Trigonal SrYCo14Ni3 from first principles

The starting structure is that of CeYCo17 (R3m), with the Co on one of its sites replaced by Ni, and Ce replaced by Sr.

VASP relaxed the atoms and the lattice in PBE, with PBE PAW potentials (Co, Ni_pv, Sr_sv, Y_sv), a 520 eV cutoff, Gaussian smearing of 0.1 eV and 4×4×4 k-points along the computed cell's own vectors. The spins are collinear and spin–orbit coupling is left out, so no moment has an orbital part. An atom's moment is the part within a sphere round it, so the atoms' moments needn't add up to the cell's. In a test, such moments on V to Ni lay typically 0.2 to 0.4 μB from measured ordered moments.

Computing times, on virtual CPUs of a shared server
Method | k-points | Work | Runs | Total CPU time
PBE (VASP) | 4×4×4 | 1 cell of 19 atoms, relaxed | 2 | 48 min
A total includes any relaxation, mostly from another method's geometry, and further runs for band edges, spin states, other properties or references, whose cells and meshes can differ.

The PBE formation energy is against the pure elements, each relaxed by the same method, and has no fitted corrections. In a test on known compounds, such values lay typically 0.05 eV per atom from measured enthalpies, and over 0.18 in one case of ten. It doesn't show whether the crystal is stable against other compounds.

Property | Method and value
Net spin moment of the 19-atom cell | PBE gives 22.72 μB
Formation energy | PBE gives −0.019 eV/atom
Volume | PBE gives 12.89 Å³ per atom

In PBE the state given has parallel spins, and no gap or one of under 0.1 eV. Its spins started with sizes of 2.5 μB on Co and 1.5 μB on Ni. The crystal was relaxed from a start with parallel spins. No other order was tried, so the true one is left open. The relaxation kept the symmetry of the atoms and their starting spins. Any distortions of under 0.02 Å were then averaged out.

The crystal is trigonal (R3m). Its 19-atom cell in JSON:
{"lattice_angstrom": [[4.1959, 2.4225, 4.0144], [-4.1959, 2.4225, 4.0144], [0.0, -4.845, 4.0144]], "species": ["Co", "Co", "Co", "Co", "Co", "Co", "Co", "Co", "Co", "Co", "Co", "Co", "Co", "Co", "Ni", "Ni", "Ni", "Sr", "Y"], "fractional": [[0.282, 0.002, 0.7144], [0.7144, 0.282, 0.002], [0.002, 0.7144, 0.282], [0.282, 0.7144, 0.002], [0.002, 0.282, 0.7144], [0.7144, 0.002, 0.282], [0.3427, 0.8633, 0.3427], [0.3427, 0.3427, 0.8633], [0.8633, 0.3427, 0.3427], [0.0008, 0.4973, 0.0008], [0.0008, 0.0008, 0.4973], [0.4973, 0.0008, 0.0008], [0.9057, 0.9057, 0.9057], [0.0977, 0.0977, 0.0977], [0.652, 0.1482, 0.652], [0.652, 0.652, 0.1482], [0.1482, 0.652, 0.652], [0.6536, 0.6536, 0.6536], [0.3464, 0.3464, 0.3464]]}

Spin moments in μB, in the same order of atoms:
PBE: 1.60 1.60 1.60 1.60 1.60 1.60 1.51 1.51 1.51 1.55 1.55 1.55 1.72 1.68 0.56 0.56 0.56 −0.08 −0.30